Relaxed structures from a DFT study of interstitial Ni in BN (F-43m)

They can include metastable forms and reference structures, such as a clean host or a free molecule. Learned potentials proposed many of the starting structures, and made any amorphous part.

A periodic cell (B64N64Ni, charge -2), relaxed in DD-RSH-CAM:
129
Lattice="-7.2194 0 7.2194 0 7.2194 7.2194 -7.2194 7.2194 0" pbc="T T T"
B -1.798 1.808 0.013
B -3.615 3.601 0.017
B -7.209 7.204 0.007
B -3.585 1.819 1.843
B -5.419 3.608 1.82
B -3.625 5.417 1.811
B -5.418 7.205 1.799
N -7.88 7.976 2.467
N -2.752 2.867 2.64
N -4.534 4.545 2.704
N -6.284 6.27 2.709
B -5.412 1.817 3.639
B -7.218 3.602 3.62
B -3.637 3.673 3.597
B -5.417 5.407 3.61
B -7.165 7.198 3.554
B -3.622 7.226 3.611
Ni -9.104 7.917 3.622
B -5.428 9.027 3.606
B -2.082 2.381 3.896
N -4.537 2.765 4.48
N -6.319 4.506 4.52
N -2.714 4.594 4.52
N -8.121 6.252 4.518
N -4.526 6.332 4.518
N -6.329 8.126 4.502
N -8.054 10.09 4.56
N -10.274 7.89 4.856
B -3.238 2.123 5.048
B -7.21 1.802 5.428
B -5.411 3.599 5.418
B -1.789 3.675 5.446
B -7.227 5.4 5.416
B -3.617 5.442 5.424
B -5.432 7.228 5.417
B -1.805 7.226 5.428
B -7.256 9.041 5.393
B -3.618 9.022 5.424
B -5.428 10.819 5.423
B -7.222 12.635 5.433
B -12.643 7.21 5.487
B -9.138 7.189 5.525
N -6.315 2.703 6.318
N -8.123 4.5 6.324
N -4.517 4.522 6.32
N -6.328 6.322 6.319
N -2.713 6.33 6.33
N -8.157 8.125 6.321
N -4.52 8.123 6.325
N -6.329 9.917 6.325
N -9.893 9.986 6.343
N -8.118 11.765 6.34
N -9.948 6.239 6.386
N -11.846 8.012 6.432
B -7.215 3.601 7.217
B -9.04 5.393 7.239
B -5.417 5.419 7.224
B -10.896 7.211 7.228
B -7.237 7.226 7.219
B -3.61 7.227 7.237
B -12.615 8.968 7.204
B -9.05 9.036 7.217
B -5.423 9.023 7.231
B -10.831 10.82 7.217
B -7.231 10.828 7.227
B -9.024 12.625 7.224
B -5.428 12.619 7.237
N -8.117 2.716 8.116
N -9.929 4.517 8.12
N -6.316 4.517 8.12
N -8.127 6.32 8.123
N -4.514 6.323 8.131
N -13.517 8.125 8.104
N -9.944 8.123 8.123
N -6.325 8.121 8.128
N -2.696 8.124 8.128
N -11.732 9.922 8.12
N -8.129 9.921 8.128
N -4.518 9.916 8.135
N -9.935 11.724 8.124
N -6.323 11.708 8.129
N -8.12 13.486 8.088
N -11.743 6.285 8.15
B -9.025 3.644 9.006
B -7.219 5.426 9.026
B -9.038 7.228 9.018
B -5.415 7.224 9.042
B -14.396 9.015 8.984
B -10.839 9.023 9.016
B -7.225 9.026 9.033
B -12.631 10.822 9.021
B -9.031 10.821 9.025
B -10.827 12.622 9.034
B -7.217 12.609 9.027
B -8.96 14.413 8.959
N -8.115 4.541 9.921
N -9.934 6.331 9.925
N -6.319 6.321 9.932
N -11.74 8.122 9.927
N -8.127 8.123 9.931
N -13.53 9.937 9.922
N -9.934 9.92 9.931
N -6.323 9.921 9.935
N -11.738 11.719 9.928
N -8.121 11.704 9.928
N -9.926 13.464 9.922
N -4.524 8.124 9.961
B -7.198 3.645 10.833
B -9.027 5.446 10.835
B -7.213 7.227 10.845
B -9.029 9.024 10.835
B -10.839 10.819 10.836
B -12.652 12.612 10.845
B -9.029 12.592 10.836
B -10.957 14.413 10.955
N -8.121 6.331 11.739
N -9.933 8.123 11.737
N -6.319 8.122 11.749
N -11.74 9.918 11.737
N -8.127 9.92 11.739
N -13.532 11.737 11.734
N -9.94 11.704 11.745
N -11.803 13.457 11.756
B -9.028 10.82 12.646
B -10.853 12.602 12.661
N -8.121 8.12 13.545
N -9.932 9.919 13.545
N -13.564 13.504 13.549
N -11.749 11.703 13.554

A periodic cell (B64N64Ni, charge +4), relaxed in DD-RSH-CAM:
129
Lattice="-7.2194 0 7.2194 0 7.2194 7.2194 -7.2194 7.2194 0" pbc="T T T"
B -3.581 3.587 0.022
B -5.437 5.444 0.022
B -1.778 0.027 1.765
B -3.597 1.818 1.787
B -5.413 3.612 1.807
B -1.806 3.597 1.799
B -7.207 5.428 1.788
B -3.611 5.414 1.819
B -5.428 7.219 1.799
N -2.709 2.706 2.694
N -4.515 4.51 2.7
N -6.319 6.316 2.694
N -8.122 8.122 2.686
B -3.548 0.062 3.552
B -5.415 1.818 3.61
B -1.819 1.798 3.582
B -7.208 3.61 3.61
B -3.615 3.61 3.604
B -0.057 3.551 3.555
B -5.415 5.41 3.605
B -1.813 5.406 3.614
B -8.964 5.477 3.552
B -7.226 7.205 3.582
B -3.619 7.212 3.614
B -5.473 8.968 3.555
N -4.515 2.704 4.504
N -6.321 4.51 4.504
N -2.711 4.505 4.507
N -8.126 6.316 4.501
N -4.519 6.314 4.507
N -9.929 8.118 4.501
N -6.35 8.091 4.505
N -8.153 9.894 4.505
B -5.455 0.031 5.434
B -7.22 1.805 5.419
B -3.623 1.811 5.407
B -8.994 3.57 5.434
B -5.417 3.608 5.406
B -1.833 3.602 5.414
B -7.214 5.402 5.407
B -3.615 5.41 5.405
B -9.006 7.238 5.406
B -5.423 7.192 5.414
B -1.808 7.217 5.414
B -7.305 8.939 5.406
B -5.838 10.406 5.374
B -3.623 8.989 5.455
B -7.255 12.622 5.456
B -10.694 5.546 5.586
N -6.32 2.705 6.308
N -8.127 4.506 6.31
N -4.516 4.51 6.309
N -6.326 6.306 6.315
N -2.708 6.317 6.305
N -11.738 8.117 6.31
N -8.143 8.102 6.325
N -4.527 8.1 6.331
N -9.938 9.918 6.315
N -8.144 11.717 6.331
N -9.859 6.385 6.352
N -6.419 9.826 6.454
B -5.429 1.803 7.208
B -7.222 3.596 7.208
B -3.622 3.608 7.198
B -8.992 5.405 7.25
B -5.417 5.403 7.198
B -1.804 5.429 7.2
B -7.221 7.199 7.226
B -3.596 7.221 7.2
B -10.84 7.252 7.25
B -9.045 9.023 7.226
B -5.417 8.978 7.266
B -7.266 10.827 7.266
N -8.127 2.703 8.107
N -9.918 4.516 8.125
N -6.318 4.506 8.114
N -11.729 6.326 8.125
N -8.117 6.308 8.133
N -4.505 6.322 8.104
N -13.541 8.117 8.107
N -9.936 8.127 8.133
N -6.324 8.104 8.139
N -2.704 8.127 8.102
N -11.738 9.926 8.114
N -8.141 9.921 8.139
N -4.515 9.928 8.11
N -9.922 11.74 8.104
N -6.316 11.729 8.11
N -8.118 13.541 8.102
B -3.528 5.497 8.923
B -7.234 1.791 8.991
B -5.448 3.577 8.974
B -7.235 5.39 9.004
B -9.033 7.212 9.04
B -5.393 7.262 8.98
B -10.855 9.009 9.004
B -7.224 9.02 9.046
B -8.983 10.851 8.98
N -8.119 4.503 9.923
N -9.929 6.315 9.932
N -6.34 6.336 9.896
N -11.742 8.125 9.923
N -8.129 8.116 9.939
N -4.503 8.129 9.912
N -13.548 9.915 9.904
N -9.908 9.904 9.897
N -6.319 9.926 9.923
N -11.716 11.748 9.886
N -8.116 11.741 9.912
N -9.904 13.56 9.894
B -5.272 5.714 10.542
B -10.533 10.971 10.544
B -7.24 7.234 10.852
B -9.01 9.004 10.852
N -8.113 6.298 11.732
N -9.947 8.132 11.732
N -6.321 8.122 11.727
N -8.123 9.923 11.728
N -9.903 11.718 11.71
N -11.747 13.561 11.708
Ni -11.833 11.632 11.806
N -11.925 9.818 11.864
N -13.648 11.538 11.865
N -8.124 8.12 13.524
N -9.938 9.925 13.525
N -13.539 13.526 13.525
N -11.598 11.865 13.612
B -7.228 7.226 14.431
B -9.018 9.016 14.431

A periodic cell (B64N64Ni, charge +4, net moment 2 μB), relaxed in DD-RSH-CAM:
129
Lattice="-7.2194 0 7.2194 0 7.2194 7.2194 -7.2194 7.2194 0" pbc="T T T"
B -3.578 3.587 0.029
B -5.436 5.448 0.029
B -0.02 1.785 1.776
B -1.807 3.594 1.796
B -3.606 5.419 1.813
B -5.431 7.216 1.796
N -2.714 2.705 2.696
N -4.513 4.512 2.702
N -6.32 6.31 2.697
N -8.131 8.113 2.692
B -0.074 3.561 3.548
B -5.462 8.95 3.544
B -3.582 0.04 3.578
B -1.825 1.792 3.584
B -3.615 3.608 3.596
B -8.993 5.436 3.582
B -5.418 5.409 3.596
B -1.815 5.409 3.603
B -7.233 7.199 3.584
B -3.615 7.207 3.603
N -4.515 2.707 4.51
N -6.318 4.51 4.51
N -2.713 4.507 4.51
N -8.12 6.316 4.505
N -4.517 6.311 4.509
N -9.927 8.125 4.504
N -6.341 8.092 4.494
N -8.156 9.9 4.495
B -5.817 10.435 5.24
B -5.439 0.035 5.424
B -3.616 1.812 5.406
B -8.992 3.587 5.43
B -5.417 3.608 5.401
B -1.831 3.603 5.409
B -7.213 5.409 5.406
B -3.616 5.408 5.402
B -0.049 5.4 5.439
B -8.994 7.25 5.396
B -5.421 7.196 5.407
B -1.811 7.21 5.41
B -7.293 8.952 5.377
B -3.615 8.977 5.436
B -10.652 5.57 5.565
N -6.32 2.704 6.317
N -8.117 4.51 6.322
N -4.516 4.509 6.318
N -6.321 6.311 6.316
N -2.712 6.311 6.315
N -11.735 8.126 6.321
N -8.124 8.12 6.318
N -4.52 8.104 6.322
N -9.935 9.923 6.318
N -8.146 11.722 6.329
N -9.841 6.403 6.367
N -6.367 9.871 6.373
B -5.424 1.806 7.211
B -7.219 3.601 7.211
B -3.618 3.609 7.208
B -8.979 5.418 7.246
B -5.416 5.409 7.206
B -1.817 5.415 7.213
B -7.211 7.214 7.215
B -3.608 7.21 7.209
B -0.012 7.218 7.211
B -10.827 7.263 7.244
B -9.031 9.032 7.216
B -5.405 8.992 7.233
B -1.805 9.011 7.212
B -7.254 10.837 7.236
N -8.131 2.7 8.111
N -9.906 4.527 8.135
N -6.323 4.507 8.12
N -11.718 6.338 8.135
N -8.111 6.32 8.13
N -4.512 6.318 8.116
N -13.544 8.113 8.111
N -9.924 8.133 8.13
N -6.315 8.123 8.12
N -2.711 8.119 8.112
N -11.738 9.923 8.122
N -8.123 9.929 8.123
N -4.512 9.931 8.111
N -9.929 11.731 8.121
N -6.315 11.732 8.111
N -8.125 13.532 8.113
B -5.442 3.588 8.99
B -7.234 5.404 9.001
B -3.58 5.443 8.984
B -9.024 7.22 9.027
B -1.802 7.222 9.003
B -5.404 7.251 8.988
B -10.841 9.008 9.002
B -7.218 9.027 9.023
B -3.606 9.026 9.01
B -9.003 10.836 8.998
B -5.414 10.831 9.016
B -7.222 12.636 9.012
N -8.135 4.507 9.913
N -9.925 6.318 9.931
N -6.351 6.352 9.889
N -11.738 8.107 9.912
N -8.123 8.121 9.933
N -4.51 8.133 9.914
N -13.556 9.908 9.904
N -9.897 9.894 9.894
N -6.316 9.929 9.922
N -11.734 11.739 9.891
N -8.117 11.732 9.918
N -9.923 13.54 9.917
B -5.415 5.598 10.643
B -10.696 10.77 10.693
B -7.24 7.237 10.837
B -9.007 9.002 10.836
B -5.416 9.034 10.818
B -7.213 10.828 10.819
N -8.125 6.307 11.733
N -9.933 8.116 11.733
N -6.325 8.128 11.732
N -11.795 9.816 11.736
N -8.119 9.921 11.732
N -9.865 11.725 11.732
N -11.739 13.613 11.717
N -13.665 11.636 11.767
Ni -11.803 11.694 11.89
B -7.221 9.025 12.629
N -8.127 8.116 13.53
N -9.936 9.925 13.527
N -13.537 13.525 13.525
N -11.558 11.907 13.708

A periodic cell (B64N64Ni), relaxed in HSE06:
129
Lattice="-7.2194 0 7.2194 0 7.2194 7.2194 -7.2194 7.2194 0" pbc="T T T"
B -5.427 3.618 1.818
B -1.804 3.607 1.804
N -6.231 6.476 2.619
N -2.709 2.706 2.7
N -4.478 4.523 2.679
N -8.125 8.133 2.69
Ni -6.992 5.114 3.516
B -5.247 5.566 3.466
B -5.382 1.772 3.62
B -1.807 1.807 3.604
B -3.599 3.607 3.613
B -7.208 7.29 3.598
B -7.067 3.362 3.834
N -4.476 2.678 4.52
N -2.702 4.508 4.503
N -4.486 6.333 4.504
N -8.158 6.356 4.516
N -9.92 8.117 4.505
N -6.308 8.134 4.509
N -8.118 9.922 4.501
N -6.316 4.253 4.803
B -3.605 5.405 5.409
B -12.62 7.209 5.416
B -9.026 7.223 5.416
B -5.417 7.215 5.407
B -10.804 9.008 5.413
B -7.214 9.026 5.412
B -3.613 9.023 5.409
B -9.02 10.822 5.408
B -7.211 1.765 5.452
B -5.33 3.53 5.509
B -7.208 5.341 5.519
N -4.479 4.497 6.334
N -9.919 6.308 6.309
N -6.309 6.3 6.317
N -2.717 6.318 6.296
N -11.713 8.109 6.312
N -8.112 8.117 6.31
N -4.518 8.119 6.308
N -9.911 9.915 6.31
N -6.315 9.923 6.305
N -8.125 11.727 6.302
N -6.294 2.644 6.372
N -8.149 4.488 6.352
B -7.213 3.582 7.238
B -9.029 5.406 7.225
B -5.403 5.402 7.221
B -1.828 5.417 7.189
B -10.811 7.214 7.206
B -7.215 7.214 7.217
B -3.618 7.22 7.21
B -12.619 9.004 7.235
B -9.009 9.017 7.214
B -5.419 9.024 7.218
B -1.81 9.024 7.216
B -10.819 10.825 7.215
B -7.221 10.817 7.202
B -3.615 10.828 7.218
N -8.125 2.698 8.123
N -9.924 4.507 8.114
N -6.311 4.501 8.118
N -11.71 6.318 8.093
N -8.116 6.31 8.115
N -4.519 6.316 8.109
N -13.526 8.13 8.1
N -9.912 8.116 8.111
N -6.316 8.117 8.116
N -2.719 8.131 8.107
N -11.717 9.918 8.118
N -8.115 9.915 8.109
N -4.523 9.931 8.121
N -9.956 11.725 8.077
N -6.327 11.726 8.089
N -8.144 13.579 8.057
B -7.313 12.621 8.86
B -7.214 1.806 9.014
B -10.802 5.418 8.997
B -7.214 5.409 9.02
B -3.623 5.416 9.002
B -9.013 7.218 9.017
B -5.415 7.216 9.02
B -1.821 7.237 9.007
B -12.594 7.272 8.965
B -10.81 9.03 9.02
B -7.217 9.016 9.029
B -3.617 9.029 9.022
B -12.624 10.822 9.019
B -9.057 10.816 8.981
N -8.327 11.829 9.71
N -8.118 4.507 9.919
N -9.914 6.317 9.914
N -6.314 6.311 9.92
N -11.702 8.142 9.908
N -8.116 8.114 9.923
N -4.509 8.114 9.921
N -13.531 9.923 9.917
N -9.922 9.918 9.916
N -6.289 9.875 9.949
N -11.729 11.727 9.914
N -9.969 13.57 9.901
B -9.018 5.412 10.824
B -10.804 7.241 10.817
B -7.213 7.213 10.829
B -3.615 7.226 10.82
B -12.62 9.032 10.82
B -9.027 9.011 10.824
B -14.434 10.826 10.824
B -10.825 10.823 10.818
B -12.628 12.63 10.823
B -9.105 12.652 10.768
N -8.118 6.311 11.724
N -9.924 8.12 11.723
N -6.306 8.102 11.737
N -11.727 9.926 11.722
N -13.533 11.728 11.721
N -9.927 11.725 11.711
N -11.726 13.53 11.723
N -8.146 9.86 11.763
B -7.217 5.41 12.628
B -9.026 7.215 12.626
B -12.631 10.828 12.627
B -9.029 10.82 12.635
B -10.822 12.63 12.626
N -8.126 8.111 13.533
N -9.936 9.922 13.531
N -11.728 11.728 13.525
N -13.532 13.532 13.525
B -7.217 7.231 14.419
B -12.628 12.634 14.424

A periodic cell (B64N64Ni, charge +1, net moment 1 μB), relaxed in r2SCAN with forces of up to 0.18 eV/Å left:
129
Lattice="-7.2194 0 7.2194 0 7.2194 7.2194 -7.2194 7.2194 0" pbc="T T T"
B -3.617 3.601 0.023
B -1.809 0.005 1.805
B -0.031 1.788 1.818
B -1.824 3.598 1.819
B -3.628 5.406 1.824
B -5.438 7.21 1.822
N -2.725 2.7 2.719
N -4.527 4.503 2.72
N -6.329 6.31 2.718
N -8.138 8.115 2.72
B -3.626 0.075 3.613
B -1.819 1.802 3.62
B -3.627 3.602 3.625
B -0.039 3.59 3.618
B -8.833 5.386 3.638
B -5.428 5.406 3.624
B -1.827 5.406 3.625
B -7.218 7.226 3.623
B -3.628 7.207 3.624
B -5.461 8.984 3.617
N -4.529 2.699 4.526
N -6.325 4.5 4.527
N -2.725 4.503 4.525
N -8.082 6.343 4.537
N -4.527 6.308 4.525
N -9.942 8.123 4.528
N -6.333 8.113 4.526
N -8.144 9.917 4.525
B -3.632 1.805 5.436
B -5.43 3.598 5.433
B -1.827 3.602 5.428
B -7.205 5.409 5.448
B -3.626 5.406 5.428
B -0.039 5.413 5.441
B -9.036 7.219 5.427
B -5.424 7.212 5.429
B -1.824 7.211 5.434
B -7.238 9.017 5.428
B -3.617 9.007 5.429
B -5.442 10.825 5.426
B -5.492 0.046 5.468
B -8.922 3.527 5.498
B -11 5.561 5.662
N -6.331 2.694 6.335
N -4.528 4.502 6.33
N -6.321 6.313 6.335
N -2.725 6.309 6.329
N -11.758 8.127 6.345
N -8.139 8.115 6.33
N -4.524 8.118 6.327
N -9.945 9.917 6.33
N -6.334 9.922 6.325
N -8.144 11.723 6.33
N -8.092 4.501 6.375
N -9.944 6.333 6.367
B -5.439 1.796 7.236
B -7.226 3.596 7.248
B -3.631 3.595 7.226
B -5.434 5.404 7.227
B -1.818 5.41 7.229
B -7.234 7.212 7.233
B -3.623 7.219 7.225
B -0.031 7.213 7.243
B -9.041 9.018 7.232
B -5.427 9.02 7.229
B -1.824 9.012 7.238
B -7.237 10.823 7.232
B -9.032 5.399 7.252
B -10.854 7.237 7.264
B -5.463 12.633 7.267
N -8.142 2.695 8.137
N -9.943 4.504 8.137
N -6.347 4.5 8.125
N -11.755 6.313 8.143
N -8.141 6.312 8.135
N -4.535 6.316 8.119
N -13.56 8.111 8.137
N -9.944 8.114 8.135
N -6.332 8.117 8.13
N -2.723 8.119 8.129
N -11.757 9.904 8.122
N -8.137 9.917 8.131
N -4.524 9.921 8.13
N -9.941 11.72 8.123
N -6.333 11.722 8.134
N -8.137 13.528 8.133
B -5.491 3.563 8.987
B -7.254 5.403 9.028
B -3.624 5.416 8.956
B -9.043 7.209 9.041
B -5.434 7.218 9.031
B -10.853 8.987 9.014
B -7.233 9.016 9.036
B -3.623 9.025 9.03
B -9.033 10.822 9.028
B -5.424 10.82 9.037
B -7.217 12.625 9.023
N -11.84 11.674 9.819
N -8.145 4.503 9.937
N -9.945 6.308 9.939
N -6.359 6.32 9.929
N -11.754 8.106 9.935
N -8.14 8.113 9.936
N -4.535 8.128 9.931
N -13.575 9.903 9.933
N -9.942 9.883 9.916
N -6.32 9.911 9.934
N -8.079 11.71 9.901
N -9.926 13.571 9.894
B -10.995 10.593 10.691
B -5.569 5.418 10.84
B -7.253 7.222 10.848
B -5.433 9.022 10.846
B -7.203 10.799 10.84
B -9.029 8.997 10.851
Ni -10.812 12.323 11.152
N -8.145 6.311 11.746
N -9.942 8.111 11.744
N -6.347 8.124 11.75
N -11.776 9.881 11.738
N -8.087 9.868 11.747
N -13.581 11.722 11.746
N -9.477 11.654 11.796
N -11.846 13.65 11.798
B -7.224 9 12.653
N -8.141 8.111 13.554
N -9.936 9.915 13.55
N -11.777 11.731 13.589
N -13.576 13.535 13.565

A periodic cell (B64N64Ni, charge -1, net moment 1 μB), relaxed in r2SCAN with forces of up to 0.11 eV/Å left:
129
Lattice="-7.2194 0 7.2194 0 7.2194 7.2194 -7.2194 7.2194 0" pbc="T T T"
B -3.588 1.814 1.816
B -3.617 5.413 1.799
N -7.848 7.981 2.42
N -2.75 2.848 2.632
N -4.527 4.524 2.7
N -6.273 6.267 2.684
B -7.139 7.209 3.527
B -5.421 1.812 3.614
B -3.624 3.638 3.613
B -5.41 5.403 3.595
Ni -9.055 7.863 3.599
B -1.98 2.324 3.776
N -4.538 2.722 4.508
N -6.319 4.509 4.502
N -2.718 4.561 4.509
N -8.119 6.251 4.509
N -4.52 6.326 4.501
N -6.318 8.127 4.484
N -8.06 10.071 4.54
N -10.23 7.937 4.8
B -5.427 3.615 5.405
B -1.819 3.639 5.418
B -7.223 5.404 5.404
B -3.616 5.436 5.41
B -0.004 5.414 5.411
B -5.424 7.226 5.402
B -7.242 9.035 5.382
B -3.614 9.024 5.409
B -5.425 10.82 5.406
B -3.663 1.827 5.456
B -9.102 7.189 5.502
N -6.322 2.714 6.306
N -8.125 4.509 6.311
N -4.517 4.523 6.307
N -6.325 6.325 6.304
N -2.71 6.327 6.31
N -8.146 8.126 6.309
N -4.517 8.124 6.307
N -9.936 9.944 6.329
N -6.325 9.918 6.305
N -8.128 11.745 6.319
N -9.948 6.258 6.366
N -11.785 8.127 6.358
B -9.018 1.813 7.213
B -5.418 1.801 7.213
B -7.221 3.616 7.206
B -3.613 3.616 7.22
B -9.036 5.401 7.226
B -5.418 5.425 7.211
B -1.803 5.403 7.204
B -10.853 7.211 7.229
B -7.23 7.226 7.208
B -3.609 7.225 7.216
B -9.039 9.033 7.213
B -5.42 9.023 7.213
B -7.227 10.823 7.207
B -3.613 10.821 7.22
B -5.42 12.621 7.215
N -8.117 2.725 8.098
N -9.93 4.522 8.105
N -6.319 4.525 8.108
N -11.737 6.306 8.115
N -8.127 6.324 8.111
N -4.513 6.325 8.114
N -13.494 8.127 8.067
N -9.937 8.123 8.113
N -6.322 8.124 8.112
N -2.694 8.126 8.105
N -11.735 9.935 8.114
N -8.127 9.924 8.112
N -4.514 9.917 8.117
N -9.93 11.728 8.11
N -6.316 11.712 8.106
N -8.111 13.486 8.064
B -1.732 7.209 8.925
B -7.165 1.82 8.959
B -9.025 3.647 8.988
B -5.414 3.617 9.014
B -7.218 5.431 9.013
B -3.612 5.406 9.016
B -12.625 7.211 9.001
B -9.032 7.224 9.014
B -5.416 7.224 9.021
B -10.837 9.028 9.013
B -7.223 9.025 9.017
B -9.029 10.822 9.013
B -5.414 10.823 9.021
B -7.211 12.609 9.005
N -8.118 4.542 9.908
N -9.933 6.325 9.913
N -6.32 6.325 9.918
N -11.736 8.124 9.912
N -8.126 8.123 9.917
N -4.521 8.125 9.935
N -13.527 9.946 9.908
N -9.932 9.924 9.918
N -6.32 9.924 9.918
N -11.738 11.727 9.917
N -8.12 11.712 9.91
N -9.938 13.467 9.909
B -7.194 3.648 10.818
B -9.029 5.435 10.824
B -5.433 5.4 10.829
B -10.837 7.223 10.818
B -7.22 7.223 10.826
B -12.641 9.032 10.812
B -9.028 9.024 10.822
B -10.838 10.824 10.823
B -7.22 10.823 10.821
B -9.029 12.588 10.822
B -3.717 7.186 10.896
N -8.122 6.325 11.724
N -9.932 8.124 11.721
N -6.322 8.122 11.729
N -11.737 9.923 11.721
N -8.126 9.925 11.723
N -13.533 11.741 11.721
N -9.939 11.711 11.731
N -11.795 13.477 11.741
B -9.026 7.224 12.629
B -7.221 9.027 12.63
B -9.028 10.823 12.633
B -10.85 12.606 12.643
B -12.654 14.429 12.649
N -8.12 8.122 13.527
N -9.93 9.924 13.529
N -11.745 11.709 13.536
N -13.543 13.525 13.529
B -14.425 14.43 14.42
